Relaxed structures: Ti5NbAl2C4

One point defect at a time was put into Ti5NbAl2C4: C vacancy (site 4 of 4); Al vacancy (next to 6 Al and 6 Ti); Nb vacancy. The perfect cell has 48 atoms. Its lattice was held, and the atoms relaxed.

A neutral C vacancy (site 4 of 4) in Ti5NbAl2C4 (P3m1), 48-atom cell, relaxed in r2SCAN:
{"group": "P3m1", "cell": {"a": 6.162, "c": 18.658}, "sites": [["Al", "1c", "2/3", "1/3", 0.2511], ["Al", "1c", "2/3", "1/3", 0.75], ["Al", "3d", 0.1659, 0.3317, 0.7496], ["Al", "3d", 0.1667, 0.3333, 0.2524], ["C", "1a", 0, 0, 0.0657], ["C", "1b", "1/3", "2/3", 0.5697], ["C", "1b", "1/3", "2/3", 0.9285], ["C", "3d", 0.0012, 0.5006, 0.4318], ["C", "3d", 0.3318, 0.1659, 0.5693], ["C", "3d", 0.3334, 0.1667, 0.9286], ["C", "3d", 0.5001, 0.0001, 0.0657], ["Nb", "1b", "1/3", "2/3", 0.1298], ["Nb", "3d", 0.3331, 0.1666, 0.1303], ["Ti", "1a", 0, 0, 0.6267], ["Ti", "1a", 0, 0, 0.8718], ["Ti", "1b", "1/3", "2/3", 0.3736], ["Ti", "1c", "2/3", "1/3", 0.5005], ["Ti", "1c", "2/3", "1/3", 0.999], ["Ti", "3d", 0, 0.5, 0.8717], ["Ti", "3d", 0.1666, 0.3333, 0.999], ["Ti", "3d", 0.1725, 0.345, 0.5025], ["Ti", "3d", 0.3455, 0.1728, 0.3715], ["Ti", "3d", 0.5013, 0.0027, 0.6282]]}

A neutral C vacancy (site 4 of 4) in Ti5NbAl2C4 (P3m1), 48-atom cell, relaxed in PBEsol:
{"group": "P3m1", "cell": {"a": 6.127, "c": 18.517}, "sites": [["Al", "1c", "2/3", "1/3", 0.2515], ["Al", "1c", "2/3", "1/3", 0.75], ["Al", "3d", 0.166, 0.332, 0.7497], ["Al", "3d", 0.1665, 0.3329, 0.2525], ["C", "1a", 0, 0, 0.0655], ["C", "1b", "1/3", "2/3", 0.5696], ["C", "1b", "1/3", "2/3", 0.9288], ["C", "3d", 0.0011, 0.5005, 0.4319], ["C", "3d", 0.3318, 0.1659, 0.569], ["C", "3d", 0.3333, 0.1667, 0.9289], ["C", "3d", 0.5001, 0.0001, 0.0655], ["Nb", "1b", "1/3", "2/3", 0.1294], ["Nb", "3d", 0.3332, 0.1666, 0.1299], ["Ti", "1a", 0, 0, 0.6266], ["Ti", "1a", 0, 0, 0.8721], ["Ti", "1b", "1/3", "2/3", 0.3736], ["Ti", "1c", "2/3", "1/3", 0.5006], ["Ti", "1c", "2/3", "1/3", 0.9988], ["Ti", "3d", 0, 0.5, 0.8719], ["Ti", "3d", 0.1667, 0.3333, 0.9988], ["Ti", "3d", 0.1723, 0.3446, 0.5024], ["Ti", "3d", 0.3442, 0.1721, 0.372], ["Ti", "3d", 0.5013, 0.0026, 0.6279]]}

A neutral Al vacancy (next to 6 Al and 6 Ti) in Ti5NbAl2C4 (P3m1), 48-atom cell, relaxed in r2SCAN:
{"group": "P3m1", "cell": {"a": 6.162, "c": 18.658}, "sites": [["Al", "1a", 0, 0, 0.2522], ["Al", "3d", 0.5002, 0.0003, 0.2521], ["Al", "3d", 0.5062, 0.0124, 0.7496], ["C", "1b", "1/3", "2/3", 0.0647], ["C", "1b", "1/3", "2/3", 0.4328], ["C", "1c", "2/3", "1/3", 0.5707], ["C", "1c", "2/3", "1/3", 0.9277], ["C", "3d", 0.1663, 0.3325, 0.9258], ["C", "3d", 0.1664, 0.3328, 0.5724], ["C", "3d", 0.3332, 0.1666, 0.4329], ["C", "3d", 0.3334, 0.1667, 0.0644], ["Nb", "1c", "2/3", "1/3", 0.1294], ["Nb", "3d", 0.1666, 0.3333, 0.1293], ["Ti", "1a", 0, 0, 0.5022], ["Ti", "1a", 0, 0, 0.9976], ["Ti", "1b", "1/3", "2/3", 0.6295], ["Ti", "1b", "1/3", "2/3", 0.8692], ["Ti", "1c", "2/3", "1/3", 0.375], ["Ti", "3d", 0.001, 0.5005, 0.998], ["Ti", "3d", 0.0013, 0.5006, 0.5015], ["Ti", "3d", 0.1666, 0.3331, 0.375], ["Ti", "3d", 0.3382, 0.1691, 0.8709], ["Ti", "3d", 0.3389, 0.1695, 0.6278]]}

A neutral Al vacancy (next to 6 Al and 6 Ti) in Ti5NbAl2C4 (P3m1), 48-atom cell, relaxed in PBEsol:
{"group": "P3m1", "cell": {"a": 6.127, "c": 18.517}, "sites": [["Al", "1a", 0, 0, 0.2523], ["Al", "3d", 0.5002, 0.0003, 0.2523], ["Al", "3d", 0.5023, 0.0047, 0.7496], ["C", "1b", "1/3", "2/3", 0.0646], ["C", "1b", "1/3", "2/3", 0.4329], ["C", "1c", "2/3", "1/3", 0.5706], ["C", "1c", "2/3", "1/3", 0.9278], ["C", "3d", 0.1662, 0.3324, 0.9265], ["C", "3d", 0.1664, 0.3328, 0.5718], ["C", "3d", 0.3332, 0.1666, 0.433], ["C", "3d", 0.3334, 0.1667, 0.0644], ["Nb", "1c", "2/3", "1/3", 0.1289], ["Nb", "3d", 0.1666, 0.3333, 0.1289], ["Ti", "1a", 0, 0, 0.502], ["Ti", "1a", 0, 0, 0.9976], ["Ti", "1b", "1/3", "2/3", 0.6288], ["Ti", "1b", "1/3", "2/3", 0.8699], ["Ti", "1c", "2/3", "1/3", 0.3752], ["Ti", "3d", 0.0007, 0.5003, 0.9978], ["Ti", "3d", 0.0009, 0.5005, 0.5016], ["Ti", "3d", 0.1666, 0.3332, 0.3752], ["Ti", "3d", 0.3366, 0.1683, 0.871], ["Ti", "3d", 0.3373, 0.1686, 0.6277]]}

A neutral Nb vacancy in Ti5NbAl2C4 (P3m1), 48-atom cell, relaxed in r2SCAN:
{"group": "P3m1", "cell": {"a": 6.162, "c": 18.658}, "sites": [["Al", "1b", "1/3", "2/3", 0.25], ["Al", "1b", "1/3", "2/3", 0.7498], ["Al", "3d", 0.3316, 0.1658, 0.2504], ["Al", "3d", 0.3338, 0.1669, 0.7498], ["C", "1a", 0, 0, 0.57], ["C", "1a", 0, 0, 0.9307], ["C", "1c", "2/3", "1/3", 0.0672], ["C", "1c", "2/3", "1/3", 0.4319], ["C", "3d", 0, 0.5, 0.57], ["C", "3d", 0.0006, 0.5003, 0.9287], ["C", "3d", 0.1669, 0.3337, 0.4313], ["C", "3d", 0.17, 0.34, 0.0661], ["Nb", "3d", 0.0052, 0.5026, 0.1274], ["Ti", "1a", 0, 0, 0.3746], ["Ti", "1b", "1/3", "2/3", 0.5005], ["Ti", "1b", "1/3", "2/3", 0.9976], ["Ti", "1c", "2/3", "1/3", 0.6275], ["Ti", "1c", "2/3", "1/3", 0.8732], ["Ti", "3d", 0.1655, 0.331, 0.8721], ["Ti", "3d", 0.1668, 0.3335, 0.6274], ["Ti", "3d", 0.3273, 0.1637, 0.0011], ["Ti", "3d", 0.3337, 0.1668, 0.5008], ["Ti", "3d", 0.5004, 0.0008, 0.374]]}

A neutral Nb vacancy in Ti5NbAl2C4 (P3m1), 48-atom cell, relaxed in PBEsol:
{"group": "P3m1", "cell": {"a": 6.127, "c": 18.517}, "sites": [["Al", "1b", "1/3", "2/3", 0.2502], ["Al", "1b", "1/3", "2/3", 0.7498], ["Al", "3d", 0.3309, 0.1655, 0.2507], ["Al", "3d", 0.3338, 0.1669, 0.7497], ["C", "1a", 0, 0, 0.5696], ["C", "1a", 0, 0, 0.9309], ["C", "1c", "2/3", "1/3", 0.0666], ["C", "1c", "2/3", "1/3", 0.432], ["C", "3d", 0, 0.5, 0.5697], ["C", "3d", 0.0008, 0.5004, 0.9293], ["C", "3d", 0.1668, 0.3337, 0.4315], ["C", "3d", 0.1686, 0.3372, 0.0667], ["Nb", "3d", 0.0048, 0.5024, 0.1271], ["Ti", "1a", 0, 0, 0.3747], ["Ti", "1b", "1/3", "2/3", 0.5005], ["Ti", "1b", "1/3", "2/3", 0.9972], ["Ti", "1c", "2/3", "1/3", 0.6271], ["Ti", "1c", "2/3", "1/3", 0.8732], ["Ti", "3d", 0.1654, 0.3308, 0.8722], ["Ti", "3d", 0.1667, 0.3335, 0.6271], ["Ti", "3d", 0.3279, 0.164, 0.0005], ["Ti", "3d", 0.3337, 0.1668, 0.5007], ["Ti", "3d", 0.5003, 0.0005, 0.3741]]}
